Tetragonal Ag2PS4 from first principles

Ag2PS4 was built from Cu2PS4 (I-42m) by replacing Cu by Ag.

Method
r2SCAN: meta-GGA DFT (our DFT code), gave the structure
PBEsol: plane-wave DFT (our DFT code), relaxed for itself
PET-OMat-S: machine-learned potential, relaxed for itself

Computing times, on virtual CPUs of a shared AMD EPYC server
Method | k-points | One run
r2SCAN (our DFT code) | 9×9×9 | 99 s on 1 CPU
r2SCAN (GPAW) | 9×9×9 | not given
PBEsol (our DFT code) | 9×9×9 | 59 s on 1 CPU
mBEEF (VASP) | 9×9×9 | not given
r2SCAN+D3(BJ)-ATM (our DFT code) | 9×9×9 | 1.7 min on 1 CPU
HSE06 (our DFT code) | 7×7×7 | 1.9 min on 6 CPUs
PET-OMat-S | n/a | under 1 s on 1 CPU
One run is the wall time to compute the 7-atom cell from scratch, at fixed geometry with those k-points, plus any analysis of its bands, orbitals and charges, which differs between methods.

The cell's proportions changed by 31% as it relaxed. The formation energy's elemental references include orthorhombic P and the S8 molecule. The density of states is a broadened average over interpolated bands, and can be 20% or more from the value at the Fermi level itself.

Structure
{"space_group": "I-42m (No. 121)", "abc_angstrom": [6.434, 6.434, 7.979], "angles": [90, 90, 90], "sites": [["P", "2a", 0, 0, 0], ["S", "8i", 0.3067, 0.3067, 0.3694], ["Ag", "4d", 0, 0.5, 0.25]]}

Properties
Formation energy (eV/atom): r2SCAN gives −0.220, PBEsol gives −0.151, PET-OMat-S gives −0.142
Volume per atom (Å³): r2SCAN gives 23.60, PBEsol gives 22.91, PET-OMat-S gives 24.27
Bulk modulus (GPa): PBEsol gives 39
Density of states at E_F (states/eV per atom): r2SCAN gives 0.48, PBEsol gives 0.53
Shear modulus (GPa): PBEsol gives 6
Debye temperature from elasticity (K): PBEsol gives 147

It has no band gap in r2SCAN, and the states at the Fermi level are mainly S p and Ag d. It has none in HSE06 either.

Stability
At 0 K, PBEsol finds an imaginary vibration in a supercell of 56 atoms, which may only come from too few k-points.